K2La2Sb2O (Imm2)

The starting structure is that of Ba4Sb2O (I4/mmm), with Ba replaced by equal parts of K and La in one ordered arrangement.

PBE: plane-wave DFT (VASP), gave the structure
MACE-MPA-0: machine-learned potential, relaxed for itself

Computing times, on virtual CPUs of a shared server
Method | k-points | One run
PBE (VASP) | 8×8×8 | 3.1 min on 6 CPUs
MACE-MPA-0 | n/a | under 1 s on 1 CPU
One run is the wall time to compute the 7-atom cell from scratch, at fixed geometry with those k-points, plus any analysis of its bands, orbitals and charges, which differs between methods.

A machine-learned potential finds that this structure, once disturbed, distorts and gains at least 7 meV per atom.

Orthorhombic, Imm2 (No. 44), with a = 4.943 Å, b = 4.970 Å, c = 17.662 Å
O 2a (0, 0, 0.4643)
K 2a (0, 0, 0.6802), 2b (0, 1/2, 0.0094)
Sb 2a (0, 0, 0.1376), 2a (0, 0, 0.8688)
La 2a (0, 0, 0.3363), 2b (1/2, 0, 0.0034)

Property | Method and value
Formation energy (eV/atom) | PBE gives −1.295, MACE-MPA-0 gives −1.354
Volume per atom (Å³) | PBE gives 31.00, MACE-MPA-0 gives 30.21
Bulk modulus (GPa) | MACE-MPA-0 gives 35

It has no band gap in PBE.

At 0 K, MACE-MPA-0 finds no imaginary vibration in a supercell of 28 atoms.